Relaxed structures: Mg2Hg

In Mg2Hg, one Hg atom in 8 was replaced by Al, Sn or Pb. All runs used one cell of 24 atoms, in which the atoms and the lattice relaxed.

Al substituting for Hg in Mg2Hg (Pnma), 1 in 8, relaxed in PBEsol (VASP):
24
Lattice="-6.0677 4.6399 0.0114 6.0677 4.6399 -0.0114 0.016 -4.6399 -8.8172" pbc="T T T"
Mg 1.09 -1.153 -8.302
Mg 1.09 3.473 -8.302
Hg -1.755 -1.164 -7.779
Hg -1.755 3.484 -7.779
Mg -3.316 1.16 -6.966
Mg 2.751 1.16 -6.959
Mg -0.275 1.16 -6.263
Mg 5.791 1.16 -6.267
Hg 1.302 -1.154 -5.448
Hg 1.302 3.474 -5.448
Mg -1.925 3.482 -4.92
Mg 4.143 3.478 -4.931
Mg -4.102 1.16 -3.904
Mg 1.951 1.16 -3.894
Hg -1.27 1.16 -3.365
Hg -1.269 5.8 -3.362
Mg 0.31 3.497 -2.552
Mg -5.758 3.463 -2.54
Mg -2.741 3.502 -1.855
Mg 3.327 3.458 -1.866
Al 1.783 5.8 -1.059
Hg 1.716 1.16 -1.036
Mg -1.124 1.16 -0.51
Mg -1.075 5.8 -0.499

Sn substituting for Hg in Mg2Hg (Pnma), 1 in 8, relaxed in PBEsol (VASP):
24
Lattice="-6.2493 4.572 0.0167 6.2493 4.572 -0.0167 0.024 -4.572 -8.8526" pbc="T T T"
Mg 1.076 -1.19 -8.31
Mg 1.076 3.476 -8.31
Hg -1.758 -1.143 -7.782
Hg -1.758 3.429 -7.782
Mg -3.402 1.143 -7.036
Mg 2.859 1.143 -6.955
Mg 5.961 1.143 -6.254
Mg -0.285 1.143 -6.24
Hg 1.353 -1.131 -5.484
Hg 1.353 3.417 -5.484
Mg 4.209 3.426 -4.962
Mg -2.04 3.432 -4.946
Mg -4.177 1.143 -3.962
Mg 2.039 1.143 -3.904
Hg -1.329 1.143 -3.383
Hg -1.341 5.715 -3.365
Mg -5.939 3.436 -2.604
Mg 0.311 3.422 -2.621
Mg 3.465 3.337 -1.854
Mg -2.784 3.521 -1.837
Hg 1.721 1.143 -1.074
Sn 1.869 5.715 -1.06
Mg -1.126 1.143 -0.524
Mg -1.065 5.715 -0.496

Pb substituting for Hg in Mg2Hg (Pnma), 1 in 8, relaxed in PBEsol (VASP):
24
Lattice="-6.2076 4.608 0.0344 6.2076 4.608 -0.0344 0.0487 -4.608 -8.885" pbc="T T T"
Mg 1.088 -1.23 -8.326
Mg 1.088 3.534 -8.326
Hg -1.753 -1.166 -7.819
Hg -1.753 3.47 -7.819
Mg -3.349 1.152 -7.017
Mg 2.861 1.152 -6.95
Mg -0.262 1.152 -6.26
Mg 5.946 1.152 -6.312
Hg 1.359 -1.128 -5.496
Hg 1.359 3.432 -5.496
Mg 4.22 3.45 -4.998
Mg -1.987 3.462 -4.964
Mg -4.193 1.152 -3.979
Mg 2.082 1.152 -3.922
Hg -1.363 1.152 -3.395
Hg -1.248 5.76 -3.375
Mg 0.313 -1.091 -2.644
Mg 0.313 3.395 -2.644
Mg 3.46 3.366 -1.909
Mg -2.747 3.546 -1.875
Hg 1.752 1.152 -1.083
Pb 1.838 5.76 -1.048
Mg -1.095 1.152 -0.523
Mg -1.137 5.76 -0.474
